Relaxed structures: Hg2AsCl

In Hg2AsCl, every Cl atom was replaced by F, Br or I. Each began in the structure of Hg2AsCl, and the atoms and the lattice relaxed within its symmetry.

Hg2AsBr (P3m1), unstable to distortion according to a learned potential, relaxed in PBE (VASP):
{"group": "P3m1", "cell": {"a": 4.562, "c": 7.565}, "sites": [["As", "1b", "1/3", "2/3", 0.8996], ["Br", "1a", 0, 0, 0.3695], ["Hg", "1a", 0, 0, 0.9226], ["Hg", "1b", "1/3", "2/3", 0.56]]}

Hg2AsI (P3m1), relaxed in PBE (VASP):
{"group": "P3m1", "cell": {"a": 4.598, "c": 7.989}, "sites": [["As", "1b", "1/3", "2/3", 0.8955], ["Hg", "1a", 0, 0, 0.9137], ["Hg", "1b", "1/3", "2/3", 0.5736], ["I", "1a", 0, 0, 0.369]]}

Hg2AsBr (P3m1), held on the lattice of Hg2AsCl, relaxed in PBE (VASP):
{"group": "P3m1", "cell": {"a": 4.543, "c": 7.253}, "sites": [["As", "1b", "1/3", "2/3", 0.9076], ["Br", "1a", 0, 0, 0.3631], ["Hg", "1a", 0, 0, 0.9251], ["Hg", "1b", "1/3", "2/3", 0.5558]]}
